Relaxed structures: Tl2Sn2S3

One point defect at a time was put into Tl2Sn2S3: S vacancy (2-fold site); Sn vacancy; Sn-on-Tl antisite. The perfect cell has 28 atoms. Its lattice was held, and the atoms relaxed.

Tl2Sn2S3 (C2/c), relaxed in r2SCAN:
{"group": "C2/c", "cell": {"a": 14.485, "b": 8.115, "c": 7.112, "beta": 106.19}, "sites": [["S", "4e", 0, 0.4112, 0.75], ["S", "8f", 0.2236, 0.4199, 0.1852], ["Sn", "8f", 0.1187, 0.3745, 0.4526], ["Tl", "8f", 0.1228, 0.1069, 0.0158]]}

Tl2Sn2S3 (C2/c), relaxed in PBEsol:
{"group": "C2/c", "cell": {"a": 13.952, "b": 7.85, "c": 7.019, "beta": 105.81}, "sites": [["S", "4e", 0, 0.4114, 0.75], ["S", "8f", 0.2298, 0.4164, 0.1929], ["Sn", "8f", 0.1209, 0.3653, 0.4647], ["Tl", "8f", 0.1168, 0.1098, 0.0177]]}

A neutral S vacancy (2-fold site) in Tl2Sn2S3 (C2/c), 28-atom cell, relaxed in r2SCAN:
{"group": "C2", "cell": {"a": 14.485, "b": 8.115, "c": 14.223, "beta": 106.19}, "sites": [["S", "2a", 0, 0.5952, 0], ["S", "4c", 0.0047, 0.4073, 0.2465], ["S", "4c", 0.2101, 0.5768, 0.708], ["S", "4c", 0.2164, 0.4099, 0.4695], ["S", "4c", 0.2235, 0.4283, 0.9653], ["S", "4c", 0.2267, 0.5802, 0.2205], ["Sn", "4c", 0.0975, 0.3802, 0.5865], ["Sn", "4c", 0.1156, 0.628, 0.8467], ["Sn", "4c", 0.1176, 0.3795, 0.1011], ["Sn", "4c", 0.1225, 0.6181, 0.3497], ["Tl", "4c", 0.1214, 0.8917, 0.624], ["Tl", "4c", 0.1222, 0.1105, 0.8851], ["Tl", "4c", 0.1255, 0.0975, 0.38], ["Tl", "4c", 0.1299, 0.9001, 0.1395]]}

A neutral S vacancy (2-fold site) in Tl2Sn2S3 (C2/c), 28-atom cell, relaxed in PBEsol:
{"group": "C2", "cell": {"a": 13.952, "b": 7.85, "c": 14.038, "beta": 105.81}, "sites": [["S", "2a", 0, 0.5963, 0], ["S", "4c", 0.0052, 0.4076, 0.2473], ["S", "4c", 0.2147, 0.5815, 0.7118], ["S", "4c", 0.2227, 0.4024, 0.475], ["S", "4c", 0.2293, 0.4255, 0.9686], ["S", "4c", 0.2352, 0.5837, 0.2256], ["Sn", "4c", 0.0969, 0.3762, 0.5926], ["Sn", "4c", 0.1168, 0.638, 0.8529], ["Sn", "4c", 0.1219, 0.3719, 0.1067], ["Sn", "4c", 0.1261, 0.6248, 0.3576], ["Tl", "4c", 0.1136, 0.8897, 0.6206], ["Tl", "4c", 0.1154, 0.1126, 0.8864], ["Tl", "4c", 0.1194, 0.0979, 0.3786], ["Tl", "4c", 0.1251, 0.8958, 0.1421]]}

A neutral Sn vacancy in Tl2Sn2S3 (C2/c), 28-atom cell, relaxed in r2SCAN:
27
Lattice="0 -8.1154 0 -7.2425 4.0577 -0.0066 3.9788 0 -13.6553" pbc="T T T"
Tl -1.5 -3.116 -13.46
Sn 2.23 -5.143 -13.369
S -0.229 -0.724 -12.416
S 3.401 -3.33 -12.045
S 0.142 -4.74 -11.535
Sn 1.454 -2.94 -10.31
Tl 1.282 0.872 -10.333
Tl -2.367 -5.1 -10.095
S 2.231 -4.677 -8.392
S -1.064 -2.906 -8.252
S -0.792 1.403 -8.101
Sn -0.014 -4.674 -7.003
Tl -3.616 -3.117 -6.858
Sn -3.703 1.041 -6.823
Tl 0.245 -0.868 -6.559
S -2.511 -0.756 -5.498
S 1.413 -3.659 -5.199
S -1.734 -4.86 -4.944
Sn -4.463 -1.256 -3.626
Tl -4.498 -5.027 -3.484
Tl -0.802 0.775 -3.445
Sn -0.884 -3.175 -3.143
S -3.477 0.615 -2.279
S 0.483 -4.838 -1.717
S -2.925 -3.614 -1.45
Tl -1.702 -0.949 -0.187
Sn -5.368 0.928 -0.248

A neutral Sn vacancy in Tl2Sn2S3 (C2/c), 28-atom cell, relaxed in PBEsol:
27
Lattice="0 -7.8497 0 -6.9759 3.9249 -0.005 3.8352 0 -13.5034" pbc="T T T"
Sn 2.118 -5.026 -13.287
Tl -1.531 -3.016 -13.292
S -0.136 -0.743 -12.184
S 3.315 -3.24 -11.911
S 0.048 -4.647 -11.422
Tl 1.334 -6.97 -10.19
Sn 1.268 -2.758 -10.208
Tl -2.423 2.859 -9.978
S 2.199 -4.49 -8.323
S -1.039 -2.766 -8.255
S -0.798 1.276 -8.064
Sn 0.001 -4.525 -6.963
Tl -3.545 -2.977 -6.821
Sn -3.421 1.098 -6.721
Tl 0.353 -0.865 -6.5
S -2.329 -0.78 -5.388
S 1.36 -3.536 -5.096
S -1.757 -4.717 -4.94
Sn -4.273 -1.292 -3.492
Tl -4.405 2.953 -3.455
Tl -0.685 0.757 -3.406
Sn -0.831 -3.001 -3.187
S -3.279 0.617 -2.185
S 0.457 -4.687 -1.681
S -2.915 -3.435 -1.461
Tl -1.563 -0.938 -0.215
Sn -5.191 0.957 -0.12

A neutral Sn-on-Tl antisite in Tl2Sn2S3 (C2/c), 28-atom cell, relaxed in r2SCAN:
28
Lattice="0 -8.1154 0 -7.2425 4.0577 -0.0066 3.9788 0 -13.6553" pbc="T T T"
Sn 2.315 -5.1 -13.471
Sn -1.157 -3.197 -13.38
S -0.439 -0.853 -12.39
S 3.423 -3.369 -11.907
S -0.039 -4.628 -11.495
Sn -2.559 -1.056 -10.506
Tl 1.256 0.85 -10.386
Tl -2.622 -4.858 -10.112
Sn 1.141 -2.966 -9.923
S -1.417 0.667 -8.993
S 2.401 -4.755 -8.531
S -0.901 -3.337 -8.074
Sn -3.396 1.033 -7.22
Tl 0.307 -0.837 -6.927
Tl -3.545 -3.232 -6.743
Sn 0.134 -5.104 -6.579
S -2.419 -0.658 -5.572
S 1.416 -3.39 -5.045
S -1.909 -4.734 -4.674
Sn -4.339 -1.068 -3.774
Tl -0.692 0.881 -3.514
Tl -4.526 -4.884 -3.32
Sn -0.637 -3.003 -3.329
S -3.409 0.635 -2.128
S 0.37 -4.737 -1.641
S -3.006 -3.368 -1.154
Sn -5.381 0.98 -0.312
Tl -1.577 -0.838 -0.153

A neutral Sn-on-Tl antisite in Tl2Sn2S3 (C2/c), 28-atom cell, relaxed in PBEsol:
28
Lattice="0 -7.8497 0 -6.9759 3.9249 -0.005 3.8352 0 -13.5034" pbc="T T T"
Sn 2.156 -5.005 -13.312
Sn -1.234 -3.013 -13.299
S -0.325 -0.785 -12.217
S 3.333 -3.236 -11.793
S -0.067 -4.509 -11.467
Sn -2.421 -1.076 -10.32
Tl 1.282 0.862 -10.255
Tl -2.573 -4.748 -9.994
Sn 1.112 -2.805 -9.891
S -1.277 0.687 -8.827
S 2.336 -4.621 -8.456
S -0.924 -3.211 -8.062
Sn -3.281 1.045 -7.01
Tl 0.358 -0.845 -6.844
Tl -3.483 -3.09 -6.656
Sn 0.13 -5.005 -6.577
S -2.247 -0.698 -5.435
S 1.398 -3.259 -5.028
S -1.906 -4.619 -4.684
Sn -4.216 -1.09 -3.615
Tl -0.619 0.863 -3.468
Tl -4.449 -4.774 -3.292
Sn -0.677 -2.879 -3.286
S -3.216 0.667 -2.047
S 0.412 -4.645 -1.637
S -2.922 -3.236 -1.234
Tl -1.463 -0.82 -0.172
Sn -5.234 1.045 -0.23
